Relaxed structures: W4S5Se3

In W4S5Se3, every W atom was replaced by Zr, Sn or Re. Each began in the structure of W4S5Se3, and the atoms and the lattice relaxed within its symmetry.

Zr4S5Se3 (Pm), relaxed in PBE+D3(BJ) (VASP):
{"group": "Pm", "cell": {"a": 6.209, "b": 3.591, "c": 12.205, "beta": 90.41}, "sites": [["S", "1a", 0.3248, 0, 0.8789], ["S", "1a", 0.3389, 0, 0.6239], ["S", "1a", 0.6606, 0, 0.1167], ["S", "1a", 0.6768, 0, 0.3733], ["S", "1b", 0.8448, 0.5, 0.8818], ["Se", "1b", 0.1594, 0.5, 0.3896], ["Se", "1b", 0.1757, 0.5, 0.1126], ["Se", "1b", 0.8181, 0.5, 0.6166], ["Zr", "1a", 0.3408, 0, 0.2595], ["Zr", "1a", 0.6629, 0, 0.7681], ["Zr", "1b", 0.1684, 0.5, 0.7424], ["Zr", "1b", 0.8288, 0.5, 0.2368]]}

Sn4S5Se3 (Pm), held on the lattice of W4S5Se3, relaxed in PBE+D3(BJ) (VASP):
{"group": "Pm", "cell": {"a": 5.536, "b": 3.201, "c": 12.427, "beta": 90.47}, "sites": [["S", "1a", 0.3274, 0, 0.8745], ["S", "1a", 0.4935, 0, 0.6216], ["S", "1a", 0.5068, 0, 0.1136], ["S", "1a", 0.6705, 0, 0.3705], ["S", "1b", 0.7567, 0.5, 0.9597], ["Se", "1b", 0.0986, 0.5, 0.0418], ["Se", "1b", 0.2569, 0.5, 0.4599], ["Se", "1b", 0.895, 0.5, 0.5468], ["Sn", "1a", 0.239, 0, 0.2799], ["Sn", "1a", 0.7609, 0, 0.7932], ["Sn", "1b", 0.208, 0.5, 0.7211], ["Sn", "1b", 0.7867, 0.5, 0.2174]]}
